Relaxed structures: AgCrSe2

One point defect at a time was put into strained AgCrSe2: Ag-on-Cr antisite; F interstitial. The perfect cell has 28 atoms. Its lattice was held, and the atoms relaxed.

A neutral Ag-on-Cr antisite in AgCrSe2 (R3m), under +1% of biaxial strain in the (0001) plane, 28-atom cell, spin-polarized, relaxed in PBE:
{"group": "R3", "cell": {"a": 10.034, "c": 20.909}, "sites": [["Ag", "3a", 0, 0, 0.1469], ["Ag", "3a", 0, 0, 0.9988], ["Ag", "9b", 0.0982, 0.3988, 0.3204], ["Ag", "9b", 0.1789, 0.7164, 0.991], ["Cr", "9b", 0.0398, 0.2343, 0.8084], ["Cr", "9b", 0.1386, 0.714, 0.1443], ["Se", "3a", 0, 0, 0.4182], ["Se", "3a", 0, 0, 0.8731], ["Se", "9b", 0.0439, 0.2369, 0.5384], ["Se", "9b", 0.0543, 0.2557, 0.0714], ["Se", "9b", 0.1314, 0.7231, 0.8721], ["Se", "9b", 0.1367, 0.7073, 0.4114]]}

A neutral F interstitial in AgCrSe2 (R3m), under +1% of biaxial strain in the (0001) plane, 28-atom cell, spin-polarized, relaxed in PBE:
29
Lattice="-1.8962 -5.474 6.9696 5.6887 1.0948 6.9696 -3.7925 4.3792 6.9696" pbc="T T T"
Ag -0.936 -0.281 3.213
Se -0.137 0.106 5.628
Cr -1.912 1.424 6.838
Cr -1.871 -5.349 6.895
Cr 1.852 1.176 6.946
Cr -0.121 -2.06 6.971
F -3.19 2.723 7.692
Se -2.007 -0.877 8.228
Se 3.758 2.207 8.246
Se -0.026 2.322 8.25
Se -0.045 -4.262 8.266
Se 1.646 -0.919 8.29
Ag -2.577 1.054 10.09
Ag -1.591 -1.676 10.601
Ag -0.108 -4.381 10.842
Ag 1.9 -0.403 10.807
Ag 0.022 2.124 10.838
Se -3.697 -2.061 12.272
Se -0.003 -2.094 12.596
Se -2.022 1.229 12.648
Se -0.041 4.375 12.625
Se 3.676 -2.035 12.726
Se 1.763 1.302 12.789
Cr -2.004 -0.999 13.874
Cr 1.809 -0.974 14.02
Cr -0.187 2.232 14.189
Se -0.181 -0.092 15.289
Se 0.647 2.675 16.508
Ag -0.105 0.229 17.87
